TlMnVF6 (P321)

The starting structure is that of LiMnVF6 (P321), with Li replaced by Tl.

VASP relaxed the atoms and the lattice in PBE+U, with PBE PAW potentials (F, V_pv, Mn_pv, Tl_d), a 520 eV cutoff, Gaussian smearing of 0.05 eV, U = 3.25 eV on V d, U = 3.9 eV on Mn d and 3×3×5 k-points along the computed cell's own vectors. r2SCAN was run once at that geometry, with no U, from the same starting spins. The spins are collinear and spin–orbit coupling is left out, so no moment has an orbital part. An atom's moment is the part within a sphere round it, so the atoms' moments needn't add up to the cell's. In a test, such moments on V to Ni lay typically 0.2 to 0.4 μB from measured ordered moments. In a test, a search of spin orders like the one below ended with antiparallel spins for three in four known antiferromagnets, and with parallel ones for seven in eight ferromagnets.

Computing times, on virtual CPUs of a shared server
Method | k-points | Work | Runs | Total CPU time
PBE+U (VASP) | 3×3×5 | 1 cell of 27 atoms, relaxed | 4 | 6.2 h
r2SCAN (VASP) | 3×3×5 | 1 cell of 27 atoms, fixed geometry | 1 | 2.6 h
A total includes any relaxation, mostly from another method's geometry, and further runs for band edges, spin states, other properties or references, whose cells and meshes can differ.

A machine-learned potential finds that the relaxed structure, once disturbed, distorts and gains about 6 meV per atom or more. The PBE+U formation energy is against the pure elements, each relaxed by the same method but with no U on V or Mn. It includes the fitted corrections of Wang et al. (2021) that the Materials Project uses: −0.462 eV for each F, −1.700 eV for each V and −1.668 eV for each Mn. In a test on known compounds, such values lay typically 0.05 eV per atom from measured enthalpies, and over 0.18 in one case of ten. It doesn't show whether the crystal is stable against other compounds.

The crystal is trigonal, P321 (No. 150), with a = 9.778 Å, c = 4.968 Å. These and the sites are of the conventional cell, and the computed one has 27 atoms.

Element | Site | Position | Spin moment in PBE+U (μB) | Spin moment in r2SCAN (μB)
F | 6g | 0.0584, 0.5097, 0.2611 | 0.02 | 0.02
F | 6g | 0.3838, 0.1833, 0.2359 | 0.02 | 0.03
F | 6g | 0.1380, 0.2741, 0.2768 | 0.01 | 0.01
V | 3f | 0, 0.3189, 1/2 | 1.92 | 1.90
Mn | 3e | 0, 0.6507, 0 | 4.68 | 4.62
Tl | 1a | 0, 0, 0 | 0.00 | 0.00
Tl | 2d | 2/3, 1/3, 0.4661 | 0.00 | 0.00

Property | Method and value
Net spin moment of the 27-atom cell | PBE+U gives 21.00 μB, r2SCAN gives 20.99 μB
Formation energy | PBE+U gives −2.787 eV/atom
Volume | PBE+U gives 15.23 Å³ per atom

In PBE+U the state given has parallel spins, and a gap at the computed k-points. Its spins started with sizes of 3 μB on V and 5 μB on Mn. The crystal was first relaxed from a start with parallel spins, and two other patterns of signs were then tried at that geometry. The first state is the one given. The nearest other had antiparallel spins that don't cancel, with a net moment of 11.00 μB for this cell, and lay 2 meV per atom of Mn or V above it. So small a difference leaves the true order open. The relaxation kept the symmetry of the atoms and their starting spins. Any distortions of under 0.02 Å were then averaged out.